Relaxed structures: Sc3AlN4

The amount of Cd in Sc3AlN4 was varied, by putting it in place of one Sc atom (site 1 of 2) in cells of 32 and 16 atoms. In each cell the atoms and the lattice relaxed.

Cd substituting for Sc (site 1 of 2) in Sc3AlN4 (R-3m), 8.33% Cd, relaxed in PBE (VASP):
{"group": "R-3m", "cell": {"a": 6.279, "c": 30.648}, "sites": [["Al", "3b", 0, 0, 0.5], ["Al", "9d", 0, 0.5, 0.5], ["Cd", "3a", 0, 0, 0], ["N", "6c", 0, 0, 0.1292], ["N", "6c", 0, 0, 0.376], ["N", "18h", 0.0018, 0.5009, 0.1302], ["N", "18h", 0.0146, 0.5073, 0.3791], ["Sc", "6c", 0, 0, 0.2462], ["Sc", "9e", 0, 0.5, 0], ["Sc", "18h", 0.0013, 0.5007, 0.7528]]}

Cd substituting for Sc (site 1 of 2) in Sc3AlN4 (R-3m), 8.33% Cd, relaxed in r2SCAN (VASP):
{"group": "R-3m", "cell": {"a": 6.252, "c": 30.555}, "sites": [["Al", "3b", 0, 0, 0.5], ["Al", "9d", 0, 0.5, 0.5], ["Cd", "3a", 0, 0, 0], ["N", "6c", 0, 0, 0.1295], ["N", "6c", 0, 0, 0.3761], ["N", "18h", 0.0016, 0.5008, 0.1304], ["N", "18h", 0.0137, 0.5069, 0.379], ["Sc", "6c", 0, 0, 0.2462], ["Sc", "9e", 0, 0.5, 0], ["Sc", "18h", 0.0013, 0.5006, 0.7529]]}

Cd substituting for Sc (site 1 of 2) in Sc3AlN4 (R-3m), 8.33% Cd, relaxed in LDA (CP2K):
{"group": "R-3m", "cell": {"a": 6.161, "c": 30.063}, "sites": [["Al", "3b", 0, 0, 0.5], ["Al", "9d", 0, 0.5, 0.5], ["Cd", "3a", 0, 0, 0], ["N", "6c", 0, 0, 0.129], ["N", "6c", 0, 0, 0.3759], ["N", "18h", 0.0018, 0.5009, 0.13], ["N", "18h", 0.0149, 0.5075, 0.3791], ["Sc", "6c", 0, 0, 0.2461], ["Sc", "9e", 0, 0.5, 0], ["Sc", "18h", 0.0012, 0.5006, 0.7528]]}

Cd substituting for Sc (site 1 of 2) in Sc3AlN4 (R-3m), 16.7% Cd, relaxed in PBE (VASP):
16
Lattice="-1.5784 -2.7338 0 1.5784 -2.7338 0 1.5784 -0.9113 20.5298" pbc="T T T"
Cd 0 0 0
N 0 -3.645 1.59
Sc 0 -1.823 2.705
N 1.578 -2.734 4.131
Al 0 -3.645 5.183
N 0 -1.823 6.353
Sc 1.578 -2.734 7.635
N 0 -3.645 8.958
Sc 0 -1.823 10.265
N 1.578 -2.734 11.572
Sc 0 -3.645 12.895
N 1.578 -4.556 14.177
Al 1.578 -2.734 15.347
N 0 -3.645 16.399
Sc 1.578 -4.556 17.824
N 1.578 -2.734 18.94

Cd substituting for Sc (site 1 of 2) in Sc3AlN4 (R-3m), 16.7% Cd, relaxed in r2SCAN (VASP):
16
Lattice="-1.5705 -2.7202 0 1.5705 -2.7202 0 1.5705 -0.9067 20.4573" pbc="T T T"
Cd 0 0 0
N 0 -3.627 1.567
Sc 0 -1.813 2.694
N 1.57 -2.72 4.11
Al 0 -3.627 5.159
N 0 -1.813 6.316
Sc 1.57 -2.72 7.601
N 0 -3.627 8.922
Sc 0 -1.813 10.229
N 1.57 -2.72 11.535
Sc 0 -3.627 12.856
N 1.57 -4.534 14.141
Al 1.57 -2.72 15.298
N 0 -3.627 16.347
Sc 1.57 -4.534 17.763
N 1.57 -2.72 18.891

Cd substituting for Sc (site 1 of 2) in Sc3AlN4 (R-3m), 16.7% Cd, relaxed in LDA (CP2K):
16
Lattice="-1.5499 -2.6845 0 1.5499 -2.6845 0 1.5499 -0.8948 20.0938" pbc="T T T"
Cd 0 0 0
N 0 -3.579 1.54
Sc 0 -1.79 2.641
N 1.55 -2.685 4.02
Al 0 -3.579 5.066
N 0 -1.79 6.212
Sc 1.55 -2.685 7.467
N 0 -3.579 8.765
Sc 0 -1.79 10.047
N 1.55 -2.685 11.329
Sc 0 -3.579 12.627
N 1.55 -4.474 13.881
Al 1.55 -2.685 15.028
N 0 -3.579 16.074
Sc 1.55 -4.474 17.453
N 1.55 -2.685 18.553
